Relaxed structures: Zn4Sn3SiP8

In Zn4Sn3SiP8, a fraction x of the Zn atoms was replaced by Cu. Every composition used one cell of 16 atoms with 4 of these sites, and the atoms and the lattice relaxed.

Zn4Sn3SiP8 (C2), relaxed in r2SCAN (VASP):
{"group": "C2", "cell": {"a": 7.889, "b": 11.115, "c": 7.892, "beta": 90.01}, "sites": [["P", "4c", 0.0095, 0.6175, 0.7392], ["P", "4c", 0.013, 0.1243, 0.2617], ["P", "4c", 0.2409, 0.3869, 0.489], ["P", "4c", 0.241, 0.3712, 0.0112], ["Si", "2b", 0, 0.5015, 0.5], ["Sn", "2a", 0, 0.9994, 0], ["Sn", "4c", 0.248, 0.2501, 0.7432], ["Zn", "2a", 0, 0.4995, 0], ["Zn", "2b", 0, 0.999, 0.5], ["Zn", "4c", 0.2483, 0.7502, 0.7431]]}

Zn3CuSn3SiP8 (C2), relaxed in PBEsol (VASP):
{"group": "C2", "cell": {"a": 7.827, "b": 11.006, "c": 7.789, "beta": 90.07}, "sites": [["Cu", "2a", 0, 0.4954, 0], ["P", "4c", 0.0104, 0.1185, 0.2406], ["P", "4c", 0.0164, 0.6201, 0.7737], ["P", "4c", 0.2379, 0.8709, 0.5132], ["P", "4c", 0.2491, 0.8916, 0.9875], ["Si", "2a", 0, 0, 0], ["Sn", "2b", 0, 0.5006, 0.5], ["Sn", "4c", 0.2452, 0.7498, 0.2402], ["Zn", "2b", 0, 0.0016, 0.5], ["Zn", "4c", 0.2486, 0.2503, 0.2399]]}

Zn2Cu2Sn3SiP8 (C2), relaxed in PBEsol (VASP):
{"group": "C2", "cell": {"a": 7.741, "b": 10.996, "c": 7.736, "beta": 90.03}, "sites": [["Cu", "2a", 0, 0.503, 0], ["Cu", "2b", 0, 0.9956, 0.5], ["P", "4c", 0.0114, 0.6137, 0.75], ["P", "4c", 0.0165, 0.1206, 0.2732], ["P", "4c", 0.2269, 0.3748, 0.0152], ["P", "4c", 0.249, 0.391, 0.4877], ["Si", "2b", 0, 0.5029, 0.5], ["Sn", "2a", 0, 0.9977, 0], ["Sn", "4c", 0.2487, 0.2501, 0.7444], ["Zn", "4c", 0.2456, 0.7503, 0.742]]}

ZnCu3Sn3SiP8 (C2), relaxed in PBEsol (VASP):
{"group": "C2", "cell": {"a": 7.664, "b": 11.011, "c": 7.668, "beta": 90.61}, "sites": [["Cu", "2b", 0, 0.9981, 0.5], ["Cu", "4c", 0.2417, 0.7499, 0.7558], ["P", "4c", 0.0202, 0.8858, 0.7497], ["P", "4c", 0.025, 0.3707, 0.237], ["P", "4c", 0.2267, 0.1271, 0.4748], ["P", "4c", 0.2449, 0.1167, 0.0211], ["Si", "2a", 0, 0.9986, 0], ["Sn", "2b", 0, 0.5027, 0.5], ["Sn", "4c", 0.2486, 0.7499, 0.2478], ["Zn", "2a", 0, 0.5006, 0]]}

Cu4Sn3SiP8 (C2), relaxed in PBEsol (VASP):
{"group": "C2", "cell": {"a": 7.643, "b": 10.883, "c": 7.645, "beta": 90.51}, "sites": [["Cu", "2a", 0, 0.5031, 0], ["Cu", "2b", 0, 0.9943, 0.5], ["Cu", "4c", 0.2434, 0.7509, 0.7406], ["P", "4c", 0.0198, 0.6158, 0.7512], ["P", "4c", 0.0284, 0.1237, 0.2753], ["P", "4c", 0.2258, 0.3716, 0.0243], ["P", "4c", 0.2477, 0.3886, 0.4788], ["Si", "2b", 0, 0.5039, 0.5], ["Sn", "2a", 0, 0.998, 0], ["Sn", "4c", 0.248, 0.2497, 0.7443]]}
